Crystal record: Cr4Pd4Ga2Si5 (I4/mmm)

The starting structure is that of Nb4Ni4Si7 (I4/mmm), with Nb replaced by Cr, Ni replaced by Pd, and the Si on one of its sites replaced by Ga.

Method
VASP relaxed the atoms and the lattice in PBE, with PBE PAW potentials (Si, Cr_pv, Ga_d, Pd), a 520 eV cutoff, Gaussian smearing of 0.1 eV and 5×5×5 k-points along the computed cell's own vectors. The spins are collinear and spin–orbit coupling is left out, so no moment has an orbital part. An atom's moment is the part within a sphere round it, so the atoms' moments needn't add up to the cell's. In a test, such moments on V to Ni lay typically 0.2 to 0.4 μB from measured ordered moments. In a test, a search of spin orders like the one below ended with antiparallel spins for three in four known antiferromagnets, and with parallel ones for seven in eight ferromagnets.

Computing times, on virtual CPUs of a shared server
Method | k-points | Work | Runs | Total CPU time
PBE (VASP) | 5×5×5 | 1 cell of 30 atoms, relaxed | 4 | 13 h
A total includes any relaxation, mostly from another method's geometry, and further runs for band edges, spin states, other properties or references, whose cells and meshes can differ.

A machine-learned potential finds that the relaxed structure, once disturbed, distorts and gains about 45 meV per atom or more. The PBE formation energy is against the pure elements, each relaxed by the same method, and has no fitted corrections. In a test on known compounds, such values lay typically 0.05 eV per atom from measured enthalpies, and over 0.18 in one case of ten. It doesn't show whether the crystal is stable against other compounds.

Structure
The crystal is tetragonal (I4/mmm). Its 30-atom cell in POSCAR format:
Cr4Pd4Ga2Si5
1.0
-6.4851 6.4851 2.6292
6.4851 -6.4851 2.6292
6.4851 6.4851 -2.6292
Si Cr Ga Pd
10 8 4 8
Direct
0.5 0.0893 0.5893
0.5 0.9107 0.4107
0.9107 0.5 0.4107
0.0893 0.5 0.5893
0.7485 0.7485 0
0.2515 0.2515 0
0 0.2651 0.2651
0 0.7349 0.7349
0.7349 0 0.7349
0.2651 0 0.2651
0.119 0.119 0.2381
0.881 0.881 0.7619
0.881 0.119 0
0.119 0.881 0
0.5 0.328 0.828
0.5 0.672 0.172
0.672 0.5 0.172
0.328 0.5 0.828
0.3101 0.3101 0.6201
0.6899 0.6899 0.3799
0.6899 0.3101 0
0.3101 0.6899 0
0.3973 0.8973 0.7946
0.1027 0.6027 0.2054
0.1027 0.8973 0.5
0.3973 0.6027 0.5
0.6027 0.3973 0.5
0.8973 0.1027 0.5
0.8973 0.3973 0.7946
0.6027 0.1027 0.2054

Spin moments in μB, in the same order of atoms:
PBE: −0.02 −0.02 −0.02 −0.02 −0.14 −0.14 −0.07 −0.07 −0.07 −0.07 2.28 2.28 2.28 2.28 2.63 2.63 2.63 2.63 −0.07 −0.07 −0.07 −0.07 −0.02 −0.02 −0.02 −0.02 −0.02 −0.02 −0.02 −0.02

Results
Property | Method and value
Net spin moment of the 30-atom cell | PBE gives 19.11 μB
Formation energy | PBE gives −0.146 eV/atom
Volume | PBE gives 14.74 Å³ per atom

In PBE the state given has parallel spins, and no gap or one of under 0.1 eV. Its spins started with sizes of 3 μB on Cr. The crystal was first relaxed from a start with parallel spins, and two other patterns of signs were then tried at that geometry. The first state is the one given. The nearest other had antiparallel spins that don't cancel, with a net moment of 13.54 μB for this cell, and lay 13 meV per atom of Cr above it. An order that wasn't tried may lie lower. The relaxation kept the symmetry of the atoms and their starting spins. Any distortions of under 0.02 Å were then averaged out.